Sc2NiAg (P4/mmm)

The starting structure is a calculated one from the Alexandria database (agm003191117).

Our DFT code relaxed the cell in r2SCAN, with our DFT code's soft PAW datasets, plane waves to 500 eV, Gaussian smearing of 0.1 eV. A copy was also relaxed with PBEsol (our DFT code).

Computing times, on virtual CPUs of a shared Intel Xeon server
Method | k-points | One run
r2SCAN (our DFT code) | 11×11×5 | 42 s on 1 CPU
PBEsol (our DFT code) | 11×11×5 | 39 s on 1 CPU
rSCAN (VASP) | 11×11×5 | not given
HSE06 (our DFT code) | 9×9×4 | 70 s on 2 CPUs
HSE12s (our DFT code) | 9×9×4 | 69 s on 2 CPUs
RPA@r2SCAN (VASP) | n/a | not given
PBEsol+DMFT (w2dynamics) | 14×14×8 | not given
One run is the wall time to compute the 4-atom cell from scratch, at fixed geometry with those k-points, plus any analysis of its bands, orbitals and charges, which differs between methods. The RPA's time for a cell covers about twenty starts of its program, on the primitive cell and several k-meshes, which count as one run. DMFT's k-points and times are for primitive cells, which can have fewer atoms, and one run covers its bands and all the iterations of its loop.

The properties listed below are for a state with no moment on Ni. The plasma energy is the unscreened one, from the bands' slopes on the Fermi surface, which was sampled on a fine grid of its own, and not on the k-mesh. It is not the plasmon's energy, which is shifted by transitions between bands. Among metals that have been measured, Drude fits to optical data mostly come within 10% of such values for simple and noble metals. They are up to about 40% lower for transition metals and their compounds, and lower still for strongly correlated ones. The mean over directions is a root mean square. The resistivity is only the part that phonons cause in a perfect, ordered crystal, by the Boltzmann equation with harmonic phonons and no thermal expansion. In tests, half of 74 compounds measured 1.1 to 2 times r2SCAN's value, or 1.2 to 2.1 times PBEsol's, in part from their defects. A quarter measured more, carbides often several times as much, and a few about a third less than was computed. The mean over directions is the inverse of the mean conductivity, and is near a polycrystal's value.

{"space_group": "P4/mmm (No. 123)", "abc_angstrom": [3.212, 3.212, 6.877], "angles": [90, 90, 90], "sites": [["Sc", "2g", 0, 0, 0.2221], ["Ni", "1c", 0.5, 0.5, 0], ["Ag", "1d", 0.5, 0.5, 0.5]]}

Property | r2SCAN | PBEsol
Formation energy (eV/atom) | −0.382 | −0.400
Volume per atom (Å³) | 17.74 | 17.27
Resistivity from phonons at 300 K (mean over directions), in μΩ cm | 20.5 | 20.1
Drude plasma energy (mean over directions), in eV | 5.58 | 5.38

It has no band gap in r2SCAN. It has none in HSE06 or HSE12s either. Dynamical mean-field theory (PBEsol+DMFT in w2dynamics; U = 8.5 eV and J = 0.93 eV on Ni d) describes the paramagnet at 600 K. Such results depend on U and J. The paramagnet is a Fermi liquid. It has a mass enhancement of 1.1 and no large unscreened d moment.

At 0 K, r2SCAN finds no imaginary vibration in a supercell of 128 atoms. The RPA's numerical error is about 5 meV per atom in a crystal with a clear gap and 15 in one without, or at times three times that, so it doesn't resolve smaller differences. Its formation energies count from magnetic elements whose own energies can be 0.1 to 0.2 eV per atom off. In RPA@r2SCAN (VASP), at the r2SCAN geometry, this crystal's formation energy from the elements is −0.362 eV/atom.